In4B3N2As5 (R3m)

In4B3N2As5 was built from In4Ga3N2As5 (R3m; itself made from InAs by substitution) by replacing Ga by B.

How was it computed?
r2SCAN: meta-GGA DFT (VASP), gave the structure
PBEsol: plane-wave DFT (VASP), relaxed for itself
PET-OMat-S: machine-learned potential, relaxed for itself

Computing times, on virtual CPUs of a shared AMD EPYC server
Method | k-points | One run
r2SCAN (VASP) | 10×10×10 | 6.3 min on 16 CPUs
PBEsol (VASP) | 10×10×10 | 4.1 min on 12 CPUs
PET-OMat-S | n/a | under 1 s on 1 CPU
One run is the wall time to compute the 14-atom cell from scratch, at fixed geometry with those k-points, plus any analysis of its bands, orbitals and charges, which differs between methods.

An atom moved by 2.1 Å as the cell relaxed, so its bonds may not be those that it was built with. The cell's proportions changed by 55% as it relaxed. A machine-learned potential finds that this structure, once disturbed, distorts and gains at least 223 meV per atom. The density of states is a broadened average over interpolated bands, and can be 20% or more from the value at the Fermi level itself.

Where are the atoms?
data_In4B3N2As5
_symmetry_space_group_name_H-M 'R3m'
_symmetry_Int_Tables_number 160
_cell_length_a 3.146
_cell_length_b 3.146
_cell_length_c 86.203
_cell_angle_alpha 90
_cell_angle_beta 90
_cell_angle_gamma 120
loop_
_atom_site_label
_atom_site_fract_x
_atom_site_fract_y
_atom_site_fract_z
N1 0 0 0.2774
N2 0 0 0.5739
B1 0 0 0.2945
B2 0 0 0.9017
B3 0 0 0.2024
As1 0 0 0.9729
As2 0 0 0.8779
As3 0 0 0.1786
As4 0 0 0.4415
As5 0 0 0.7076
In1 0 0 0.5991
In2 0 0 0.4737
In3 0 0 0.7406
In4 0 0 0.008

What is known of its stability?
At 0 K, PET-OMat-S finds a vibration that is very soft or unstable. In r2SCAN it is unstable against its elements.

What does the calculation predict?
Method | Formation energy (eV/atom) | Volume per atom (Å³) | Density of states within 0.4 eV of E_F (states/eV per atom)
r2SCAN | 0.199 | 17.59 | 0.26
PBEsol | 0.205 | 17.02 | 0.31
PET-OMat-S | 0.241 | 18.00 | n/a

It has no band gap in r2SCAN, and the states at the Fermi level are mainly As p and In p.